Computed properties of Ba3Ti2Te6 (I4/mmm)

This crystal was modelled from Ba3Mn2S6 (I4/mmm) by replacing Mn by Ti, then replacing S by Te.

Structure relaxed by PBEsol in our DFT code. Also run on that structure: MS-B86bl (VASP). Relaxed separately: the machine-learned potential MACE-MPA-0 and the hybrid HSE06 (our DFT code).

Computing times, on virtual CPUs of a shared AMD EPYC server
Method | k-points | One run
PBEsol (our DFT code) | 6×6×6 | 1.7 min on 1 CPU
r2SCAN (our DFT code) | 6×6×6 | 93 s on 2 CPUs
MS-B86bl (VASP) | 6×6×6 | not given
HSE06 (our DFT code) | 6×6×6 | 81 s on 16 CPUs
HSE06 (VASP) | 4×4×4 | not given
MACE-MPA-0 | n/a | under 1 s on 1 CPU
One run is the wall time to compute the 11-atom cell from scratch, at fixed geometry with those k-points, plus any analysis of its bands, orbitals and charges, which differs between methods.

HSE06 tends to make a metal's bands too wide and its moments too large, so a GGA is often nearer to measurement. MS-B86bl is a meta-GGA “made simple”, meant for molecules on metals. The density of states is a broadened average over interpolated bands, and can be 20% or more from the value at the Fermi level itself. Bulk Ba3Ti2Te6 was computed with parallel spins. At its relaxed geometry under PBEsol, the lower of two antiparallel starts ends within 15 meV per magnetic atom, so the true order is left open.

{"space_group": "I4/mmm (No. 139)", "abc_angstrom": [5.304, 5.304, 27.028], "angles": [90, 90, 90], "sites": [["Te", "4e", 0, 0, 0.2976], ["Te", "8g", 0, 0.5, 0.083], ["Ti", "4e", 0, 0, 0.3936], ["Ba", "2a", 0, 0, 0], ["Ba", "4e", 0, 0, 0.1709]]}

At 0 K, PBEsol finds no imaginary vibration at the zone centre.

Property | PBEsol | MACE-MPA-0 | MS-B86bl | HSE06
Formation energy (eV/atom) | −1.184 | −1.233 | n/a | −1.443
Spin moment per atom (μB) | 0.13 | n/a | 0.17 | 0.18
Volume per atom (Å³) | 34.56 | 36.57 | n/a | 37.23
Bulk modulus (GPa) | 36 | 32 | n/a | n/a
Density of states within 0.4 eV of E_F (states/eV per atom) | 0.75 | n/a | 0.62 | n/a
Shear modulus (GPa) | 13 | 12 | n/a | n/a

It has no band gap in PBEsol, and the states at the Fermi level are mainly Ti d. The hybrid HISS in our DFT code has no result, as its electronic state failed the program's own checks.